Monoclinic Ag3NbS2Te2 from first principles

This crystal was built from Ag3SbS2Se2 (C2) by replacing Se by Te, then replacing Sb by Bi, then replacing Bi by Nb.

Method
Our DFT code relaxed the cell in PBEsol, with our DFT code's soft PAW datasets, plane waves to 420 eV, Gaussian smearing of 0.1 eV. A copy was also relaxed with the hybrid HSE06 (our DFT code), the machine-learned potential PET-OMat-S and r2SCAN (our DFT code).

Computing times, on virtual CPUs of a shared AMD EPYC server
Method | k-points | One run
PBEsol (our DFT code) | 7×7×7 | 2.4 min on 1 CPU
r2SCAN (our DFT code) | 7×7×7 | 2.3 min on 1 CPU
HSE06 (our DFT code) | 7×7×7 | 86 s on 12 CPUs
PET-OMat-S | n/a | under 1 s on 1 CPU
One run is the wall time to compute the 8-atom cell from scratch, at fixed geometry with those k-points, plus any analysis of its bands, orbitals and charges, which differs between methods.

Spin-orbit coupling is left out of the properties listed below, though the crystal holds Te. The formation energy's elemental references include the S8 molecule.

Structure
The crystal is monoclinic, C2 (No. 5), with a = 12.915 Å, b = 5.863 Å, c = 5.975 Å, β = 117.2°. Its sites are S 4c (0.1299, 0.222, 0.813); Te 4c (0.1109, 0.744, 0.351); Ag 2a (0, 0.127, 0), 4c (0.2226, 0.429, 0.210); Nb 2b (0, 0.453, 1/2). Nb has 2 S at 2.30 and 2 Te at 2.63 Å.

Stability
At 0 K, PBEsol finds almost no stiffness against one strain, though PBEsol in the program VASP finds no imaginary vibration at the zone centre.

Properties
Property | PBEsol | HSE06 | PET-OMat-S | r2SCAN
Band gap (eV) | 0.26 | 0.98 | n/a | 0.51
Formation energy (eV/atom) | −0.213 | −0.362 | −0.281 | −0.357
Volume per atom (Å³) | 25.16 | 27.91 | 27.99 | 27.45
Bulk modulus (GPa) | n/a | n/a | 42 | 45
Harmonic-mean hole mass (m_e) | n/a | 0.72 | n/a | 0.74
Shear modulus (GPa) | n/a | n/a | 10 | 8
Debye temperature from elasticity (K) | n/a | n/a | 146 | 138
Highest TO phonon at Γ (cm⁻¹) | 393 | 402 | 385 | 397